Relaxed structures: Ti2Co

In Ti2Co, a fraction x of the Co atoms was replaced by Ni. Every composition used one cell of 12 atoms with 4 of these sites, and the atoms and the lattice relaxed.

Ti2Co (I4/mmm), spin-polarized, relaxed in r2SCAN:
{"group": "I4/mmm", "cell": {"a": 3.003, "c": 9.608}, "sites": [["Co", "2a", 0, 0, 0], ["Ti", "4e", 0, 0, 0.3452]]}

Ti8Co3Ni (C2/m), spin-polarized, relaxed in PBEsol (doubtful: it relaxed to a cell whose proportions differ from the given one's by over 8%):
{"group": "C2/m", "cell": {"a": 8.367, "b": 8.368, "c": 5.181, "beta": 113.85}, "sites": [["Co", "2b", 0, 0.5, 0], ["Co", "4e", 0.25, 0.25, 0], ["Ni", "2a", 0, 0, 0], ["Ti", "4i", 0.1707, 0.5, 0.6882], ["Ti", "4i", 0.1738, 0, 0.6891], ["Ti", "8j", 0.0781, 0.2513, 0.3127]]}

Ti8Co3Ni (C2/m), spin-polarized, relaxed in HSE06 (doubtful):
{"group": "C2/m", "cell": {"a": 8.517, "b": 8.518, "c": 5.323, "beta": 113.57}, "sites": [["Co", "2b", 0, 0.5, 0], ["Co", "4e", 0.25, 0.25, 0], ["Ni", "2a", 0, 0, 0], ["Ti", "4i", 0.1702, 0.5, 0.6863], ["Ti", "4i", 0.1731, 0, 0.6867], ["Ti", "8j", 0.0783, 0.2515, 0.3133]]}

Ti4CoNi (Cmmm), relaxed in r2SCAN (doubtful: a missing or small moment may come from starting with too little spin, or none):
{"group": "Cmmm", "cell": {"a": 4.213, "b": 9.647, "c": 4.209}, "sites": [["Co", "2c", 0, 0.5, 0.5], ["Ni", "2a", 0, 0, 0], ["Ti", "4i", 0, 0.3446, 0], ["Ti", "4j", 0, 0.1569, 0.5]]}

Ti4CoNi (started in Cmmm), relaxed in PBEsol (doubtful: it relaxed to a cell whose proportions differ from the given one's by over 8%):
{"group": "P2/m", "cell": {"a": 4.193, "b": 4.189, "c": 5.197, "beta": 113.78}, "sites": [["Co", "1e", 0.5, 0.5, 0], ["Ni", "1a", 0, 0, 0], ["Ti", "2m", 0.3444, 0, 0.6887], ["Ti", "2n", 0.157, 0.5, 0.3138]]}

Ti4CoNi (Cmmm), relaxed in HSE06 (doubtful: a missing or small moment may come from starting with too little spin, or none):
{"group": "Cmmm", "cell": {"a": 4.163, "b": 9.815, "c": 4.162}, "sites": [["Co", "2c", 0, 0.5, 0.5], ["Ni", "2a", 0, 0, 0], ["Ti", "4i", 0, 0.3442, 0], ["Ti", "4j", 0, 0.1583, 0.5]]}

Ti8CoNi3 (C2/m), relaxed in PBEsol (doubtful: it relaxed to a cell whose proportions differ from the given one's by over 8%):
{"group": "C2/m", "cell": {"a": 8.402, "b": 8.401, "c": 5.209, "beta": 113.79}, "sites": [["Co", "2b", 0, 0.5, 0], ["Ni", "2a", 0, 0, 0], ["Ni", "4e", 0.25, 0.25, 0], ["Ti", "4i", 0.17, 0.5, 0.6861], ["Ti", "4i", 0.1731, 0, 0.6862], ["Ti", "8j", 0.0783, 0.2516, 0.3129]]}

Ti8CoNi3 (C2/m), relaxed in HSE06 (doubtful: a missing or small moment may come from starting with too little spin, or none):
{"group": "C2/m", "cell": {"a": 8.391, "b": 8.382, "c": 5.304, "beta": 113.29}, "sites": [["Co", "2b", 0, 0.5, 0], ["Ni", "2a", 0, 0, 0], ["Ni", "4e", 0.25, 0.25, 0], ["Ti", "4i", 0.1693, 0.5, 0.6832], ["Ti", "4i", 0.1727, 0, 0.6848], ["Ti", "8j", 0.0785, 0.2517, 0.3138]]}

Ti2Ni (Fmmm), relaxed in r2SCAN:
{"group": "Fmmm", "cell": {"a": 4.232, "b": 4.235, "c": 9.667}, "sites": [["Ni", "4a", 0, 0, 0], ["Ti", "8i", 0, 0, 0.3429]]}

Ti2Ni (Fmmm), relaxed in PBEsol (doubtful: it relaxed to a cell whose proportions differ from the given one's by over 8%):
{"group": "Fmmm", "cell": {"a": 4.207, "b": 4.208, "c": 9.571}, "sites": [["Ni", "4a", 0, 0, 0], ["Ti", "8i", 0, 0, 0.3429]]}

Ti2Ni (started in Fmmm), relaxed in HSE06 (doubtful: a missing or small moment may come from starting with too little spin, or none):
{"group": "C2/m", "cell": {"a": 4.215, "b": 4.211, "c": 5.297, "beta": 113.42}, "sites": [["Ni", "2a", 0, 0, 0], ["Ti", "4i", 0.1581, 0.5, 0.316]]}
